Crystal record: TiCo2PdSi5 (P3m1)

This crystal was built from TiCo2NiSi5 (P3m1; itself made from CoSi2 by substitution) by replacing Ni by Pd.

The geometry is from r2SCAN (VASP, 450 eV cutoff) under symmetry constraints. Values from PBEsol (GPAW) and the machine-learned potential PET-OMat-S follow a separate relaxation.

Computing times, on virtual CPUs of a shared Intel Xeon server
Method | k-points | One run
r2SCAN (VASP) | 9×9×3 | not given
r2SCAN (GPAW) | 9×9×3 | 2.2 min on 8 CPUs
PBEsol (GPAW) | 9×9×3 | 2.4 min on 2 CPUs
MS-PBEl (VASP) | 9×9×3 | not given
PET-OMat-S | n/a | under 1 s on 1 CPU
One run is the wall time to compute the 9-atom cell from scratch, at fixed geometry with those k-points, plus any analysis of its bands, orbitals and charges, which differs between methods.

The properties listed below are for a state with no moment on Co. The density of states is a broadened average over interpolated bands, and can be 20% or more from the value at the Fermi level itself.

Property | r2SCAN | PBEsol | PET-OMat-S
Formation energy (eV/atom) | −0.422 | −0.538 | −0.459
Volume per atom (Å³) | 14.05 | 14.01 | 14.33
Bulk modulus (GPa) | n/a | n/a | 150
Density of states at E_F (states/eV per atom) | 0.42 | 0.45 | n/a

It has no band gap in r2SCAN.

At 0 K, PET-OMat-S finds no imaginary vibration in a supercell of 36 atoms.

The crystal is trigonal (P3m1). Its primitive cell in POSCAR format:
TiCo2PdSi5
1.0
1.913 0 3.3135
1.913 0 -3.3135
0 9.9724 0
Si Ti Co Pd
5 1 2 1
Direct
0 0 0.2184
0.6667 0.3333 0.0695
0.3333 0.6667 0.4383
0.3333 0.6667 0.9091
0 0 0.7611
0.6667 0.3333 0.6
0 0 0.994
0.3333 0.6667 0.6809
0.6667 0.3333 0.3286